Relaxed structures: InGaN2

In InGaN2, every In atom was replaced by Al, Sc or Y. Each began in the structure of InGaN2, and the atoms and the lattice relaxed within its symmetry.

AlGaN2 (P-4m2), relaxed in LDA (GPAW):
{"group": "P-4m2", "cell": {"a": 3.14, "c": 4.42}, "sites": [["Al", "1c", 0.5, 0.5, 0.5], ["Ga", "1a", 0, 0, 0], ["N", "2g", 0, 0.5, 0.264]]}

ScGaN2 (P-4m2), relaxed in LDA (GPAW):
{"group": "P-4m2", "cell": {"a": 3.296, "c": 4.653}, "sites": [["Ga", "1a", 0, 0, 0], ["N", "2g", 0, 0.5, 0.2384], ["Sc", "1c", 0.5, 0.5, 0.5]]}

YGaN2 (P-4m2), relaxed in LDA (GPAW):
{"group": "P-4m2", "cell": {"a": 3.441, "c": 4.813}, "sites": [["Ga", "1a", 0, 0, 0], ["N", "2g", 0, 0.5, 0.2178], ["Y", "1c", 0.5, 0.5, 0.5]]}

YGaN2 (P-4m2), relaxed in PBE (CP2K):
{"group": "P-4m2", "cell": {"a": 3.508, "c": 4.889}, "sites": [["Ga", "1a", 0, 0, 0], ["N", "2g", 0, 0.5, 0.2167], ["Y", "1c", 0.5, 0.5, 0.5]]}

YGaN2 (P-4m2), held on the lattice of InGaN2, relaxed in LDA (GPAW):
{"group": "P-4m2", "cell": {"a": 3.326, "c": 4.752}, "sites": [["Ga", "1a", 0, 0, 0], ["N", "2g", 0, 0.5, 0.2168], ["Y", "1c", 0.5, 0.5, 0.5]]}

YGaN2 (P-4m2), held on the lattice of InGaN2, relaxed in PBE (CP2K):
{"group": "P-4m2", "cell": {"a": 3.389, "c": 4.856}, "sites": [["Ga", "1a", 0, 0, 0], ["N", "2g", 0, 0.5, 0.2145], ["Y", "1c", 0.5, 0.5, 0.5]]}
